Relaxed structures: Au6BSi2

In Au6BSi2, every B atom was replaced by C or Ga. Each began in the structure of Au6BSi2, and the atoms and the lattice relaxed within its symmetry.

Au6BSi2 (P-62m), unstable to distortion according to a learned potential, relaxed in PBEsol (VASP) (doubtful):
{"group": "P-62m", "cell": {"a": 7.781, "c": 2.771}, "sites": [["Au", "3f", 0, 0.224, 0], ["Au", "3g", 0, 0.5499, 0.5], ["B", "1b", 0, 0, 0.5], ["Si", "2c", "1/3", "2/3", 0]]}
